Monoclinic CsRbLiBi from first principles

This crystal was derived from CsRbAgSb (P21/m) by replacing Ag by Li, then replacing Sb by Bi.

How was it computed?
r2SCAN: meta-GGA DFT, gave the structure
PBEsol: plane-wave DFT, relaxed for itself
SevenNet-l3i5+D3(BJ): machine-learned potential, relaxed for itself
r2SCAN+D3(BJ)-ATM: meta-GGA DFT, relaxed for itself

Computing times, on virtual CPUs of a shared AMD EPYC server
Method | k-points | One run
r2SCAN | 4×4×4 | 78 s on 1 CPU
PBEsol | 4×4×4 | 42 s on 1 CPU
r2SCAN+D3(BJ)-ATM | 4×4×4 | 42 s on 1 CPU
HSE06 | 2×3×2 | 58 s on 1 CPU
SevenNet-l3i5+D3(BJ) | n/a | under 1 s on 1 CPU
One run is the wall time to compute the 8-atom cell from scratch, at fixed geometry with those k-points, plus any analysis of its bands, orbitals and charges, which differs between methods.

Spin-orbit coupling is left out of the properties listed below, though the crystal holds Bi.

What does the calculation predict?
Property | r2SCAN | PBEsol | SevenNet-l3i5+D3(BJ) | r2SCAN+D3(BJ)-ATM
Band gap (eV) | 0.94 | 0.53 | n/a | 1.01
Formation energy (eV/atom) | −0.559 | −0.432 | −0.384 | −0.565
Volume per atom (Å³) | 43.47 | 41.77 | 41.08 | 42.35
Bulk modulus (GPa) | n/a | 12 | 14 | n/a
Harmonic-mean electron mass (m_e) | 0.166 | 0.126 | n/a | 0.169
Shear modulus (GPa) | n/a | 6 | 7 | n/a
Debye temperature from elasticity (K) | n/a | 112 | 121 | n/a

In r2SCAN the gap is indirect; the valence edge is mainly Bi p; the conduction edge is mainly Cs s, Rb s and Bi s.

What is known of its stability?
At 0 K, r2SCAN finds no imaginary vibration at the zone centre.

Where are the atoms?
The crystal is monoclinic (P21/m). Its primitive cell in fractional coordinates:
a, b, c = 6.949, 6.687, 7.737 Å; α, β, γ = 90°, 104.68°, 90°
Rb 0.7928 0.75 0.4845
Rb 0.2072 0.25 0.5155
Li 0 0.5 0
Li 0 0 0
Bi 0.2225 0.75 0.2553
Bi 0.7775 0.25 0.7447
Cs 0.4485 0.75 0.8101
Cs 0.5515 0.25 0.1899